Relaxed structures: Cu4NH

One point defect at a time was put into strained Cu4NH: N vacancy; H vacancy; Li interstitial. The perfect cell has 24 atoms. Its lattice was held, and the atoms relaxed.

Cu4NH (P-42m), under +1.2% of biaxial strain in the (001) plane, relaxed in PBEsol (VASP):
{"group": "P-42m", "cell": {"a": 4.04, "c": 3.91}, "sites": [["Cu", "4n", 0.2665, 0.2665, 0.2638], ["H", "1b", 0.5, 0.5, 0.5], ["N", "1a", 0, 0, 0]]}

A neutral N vacancy in Cu4NH (P-42m), under +1.2% of biaxial strain in the (001) plane, 24-atom cell, relaxed in PBEsol (VASP):
{"group": "I-42m", "cell": {"a": 8.08, "c": 7.819}, "sites": [["Cu", "8i", 0.1106, 0.1106, 0.8876], ["Cu", "8i", 0.126, 0.126, 0.3505], ["Cu", "16j", 0.1248, 0.348, 0.1232], ["H", "8i", 0.2385, 0.2385, 0.7613], ["N", "2b", 0, 0, 0.5], ["N", "4c", 0, 0.5, 0]]}

A neutral H vacancy in Cu4NH (P-42m), under +1.2% of biaxial strain in the (001) plane, 24-atom cell, spin-polarized, relaxed in PBEsol (VASP):
{"group": "I-42m", "cell": {"a": 8.08, "c": 7.819}, "sites": [["Cu", "8i", 0.1072, 0.1072, 0.6091], ["Cu", "8i", 0.1185, 0.1185, 0.1215], ["Cu", "16j", 0.1188, 0.3802, 0.8804], ["H", "2a", 0, 0, 0], ["H", "4c", 0, 0.5, 0], ["N", "8i", 0.2412, 0.2412, 0.7407]]}

A neutral Li interstitial in Cu4NH (P-42m), under +1.2% of biaxial strain in the (001) plane, 24-atom cell, relaxed in PBEsol (VASP):
{"group": "I-42m", "cell": {"a": 8.08, "c": 7.819}, "sites": [["Cu", "8i", 0.1303, 0.1303, 0.1098], ["Cu", "8i", 0.1584, 0.1584, 0.6872], ["Cu", "16j", 0.1187, 0.3623, 0.3971], ["H", "8i", 0.2384, 0.2384, 0.5119], ["Li", "2b", 0, 0, 0.5], ["N", "4d", 0, 0.5, 0.25], ["N", "4e", 0, 0, 0.255]]}
